Relaxed structures: GeSi5

In GeSi5, one Ge atom in 6 was replaced by Ga, As or Bi. All runs used one cell of 36 atoms, in which the atoms and the lattice relaxed.

Ga substituting for Ge in GeSi5 (C2/m), 1 in 6, relaxed in PBEsol (GPAW) (doubtful):
36
Lattice="-6.3934 -3.3349 5.7721 6.3934 3.3349 5.7721 -6.3993 6.6742 0" pbc="T T T"
Si -0.404 1.102 1.941
Si -5.98 5.564 1.924
Si -3.613 5.577 1.934
Si -2.759 1.095 1.952
Si -5.982 2.227 3.831
Si -3.615 2.233 3.801
Si 0.416 2.241 3.839
Si 2.783 2.258 3.809
Si -9.177 4.429 3.813
Si -6.806 4.444 3.836
Si -2.797 4.426 3.803
Si -0.435 4.448 3.847
Si -6.032 -1.116 5.772
Ge -3.616 -1.143 5.772
Ge -9.162 1.12 5.772
Si -6.759 1.134 5.772
Si -0.36 1.126 5.772
Ge -2.777 1.159 5.772
Ge -3.621 5.527 5.772
Ga 2.748 5.517 5.772
Si -6.037 5.555 5.772
Si 0.347 5.552 5.772
Ge -2.794 7.834 5.772
Si -0.386 7.785 5.772
Si -5.982 2.227 7.713
Si -3.615 2.233 7.743
Si 0.416 2.241 7.705
Si 2.783 2.258 7.736
Si -9.177 4.429 7.731
Si -6.806 4.444 7.708
Si -2.797 4.426 7.741
Si -0.435 4.448 7.697
Si -2.759 1.095 9.592
Si -0.404 1.102 9.603
Si -5.98 5.564 9.621
Si -3.613 5.577 9.61

As substituting for Ge in GeSi5 (C2/m), 1 in 6, relaxed in PBEsol (GPAW):
36
Lattice="-6.3402 -3.3538 5.7894 6.3402 3.3538 5.7894 -6.339 6.6983 0" pbc="T T T"
Si -0.407 1.109 1.936
Si -5.944 5.589 1.947
Si -2.771 1.07 1.993
Si -3.584 5.613 1.99
Si 2.757 2.238 3.836
Si -3.581 2.265 3.83
Si -2.747 4.449 3.834
Si -9.104 4.451 3.831
Si -0.378 4.455 3.842
Si -5.942 2.242 3.856
Si 0.395 2.229 3.852
Si -6.745 4.461 3.855
Ge -3.594 -1.155 5.789
Si -6.006 -1.13 5.789
Si -6.686 1.121 5.789
Ge -2.761 1.145 5.789
Si -0.353 1.119 5.789
Ge -9.099 1.221 5.789
Ge -3.575 5.541 5.789
Si -5.986 5.572 5.789
Si 0.342 5.572 5.789
As 2.78 5.553 5.789
Ge -2.74 7.838 5.789
Si -0.32 7.831 5.789
Si -5.942 2.242 7.723
Si 0.395 2.229 7.727
Si 2.757 2.238 7.743
Si -3.581 2.265 7.749
Si -2.747 4.449 7.745
Si -9.104 4.451 7.748
Si -6.745 4.461 7.724
Si -0.378 4.455 7.737
Si -2.771 1.07 9.585
Si -0.407 1.109 9.643
Si -5.944 5.589 9.632
Si -3.584 5.613 9.589

Bi substituting for Ge in GeSi5 (C2/m), 1 in 6, relaxed in PBEsol (GPAW):
36
Lattice="-6.3787 -3.3698 5.824 6.3787 3.3698 5.824 -6.3799 6.7349 0" pbc="T T T"
Si -0.362 1.105 1.969
Si -5.973 5.606 1.956
Si -3.609 5.657 2.005
Si -2.706 0.997 2.16
Si 2.773 2.236 3.841
Si -2.79 4.463 3.841
Si -0.426 4.466 3.842
Si -5.971 2.257 3.869
Si -3.606 2.272 3.877
Si 0.409 2.251 3.884
Si -9.164 4.471 3.851
Si -6.786 4.485 3.88
Ge -3.616 -1.162 5.824
Si -6.05 -1.136 5.824
Si -6.686 1.146 5.824
Si -0.352 1.125 5.824
Ge -2.779 1.157 5.824
Ge -9.079 1.387 5.824
Si -6.02 5.603 5.824
Ge -3.591 5.573 5.824
Si 0.132 5.607 5.824
Bi 2.787 5.589 5.824
Ge -2.788 7.905 5.824
Si -0.374 7.901 5.824
Si 2.773 2.236 7.807
Si -5.971 2.257 7.779
Si -3.606 2.272 7.771
Si 0.409 2.251 7.764
Si -9.164 4.471 7.797
Si -6.786 4.485 7.768
Si -2.79 4.463 7.807
Si -0.426 4.466 7.806
Si -2.706 0.997 9.488
Si -3.609 5.657 9.643
Si -0.362 1.105 9.679
Si -5.973 5.606 9.692
